Orthorhombic Cr2GeO4F2 from first principles

Cr2GeO4F2 was built from V2GeO4F2 (Pnma) by replacing V by Cr.

The DFT code relaxed the cell in r2SCAN, with the DFT code's soft PAW datasets, plane waves to 500 eV, Gaussian smearing of 0.1 eV. That geometry also served for the hybrid HSEsol. A copy was also relaxed with PBEsol.

Computing times, on virtual CPUs of a shared Intel Xeon (Granite Rapids) server
Method | k-points | One run
r2SCAN | 4×4×6 | 4 min on 16 CPUs
PBEsol | 4×4×6 | 3.4 min on 16 CPUs
r2SCAN+rVV10 | 4×4×6 | 4.6 min on 8 CPUs
HSEsol | 2×2×4 | 7.6 min on 16 CPUs
One run is the wall time to compute the 36-atom cell from scratch, at fixed geometry with those k-points, plus any analysis of its bands, orbitals and charges, which differs between methods.

Bulk Cr2GeO4F2 was computed with parallel spins. At its relaxed geometry under PBEsol, the lower of two antiparallel starts ends about 40 meV per magnetic atom lower, so the moment, gap and stability given are not the ground state's.

Property | Method and value
Band gap (eV) | r2SCAN gives 2.39, HSEsol gives 4.22, PBEsol gives 1.17
Formation energy (eV/atom) | r2SCAN gives −2.457, PBEsol gives −2.090
Spin moment per atom (μB) | r2SCAN gives 0.67, HSEsol gives 0.67, PBEsol gives 0.67
Volume per atom (Å³) | r2SCAN gives 10.95, PBEsol gives 10.86

In r2SCAN the valence edge is mainly Cr d and O p; the conduction edge is mainly Cr d.

At 0 K, the machine-learned potential CHGNet 0.3.0 finds no imaginary vibration in a supercell of 72 atoms.

data_Cr2GeO4F2
_symmetry_space_group_name_H-M 'Pnma'
_symmetry_Int_Tables_number 62
_cell_length_a 9.25
_cell_length_b 8.785
_cell_length_c 4.853
_cell_angle_alpha 90
_cell_angle_beta 90
_cell_angle_gamma 90
loop_
_atom_site_label
_atom_site_fract_x
_atom_site_fract_y
_atom_site_fract_z
O1 0.4947 0.0856 0.2186
O2 0.0274 0.25 0.7763
O3 0.2513 0.25 0.4488
F1 0.2478 0.5674 0.4135
Cr1 0.1311 0.0824 0.5944
Ge1 0.4408 0.25 0.4003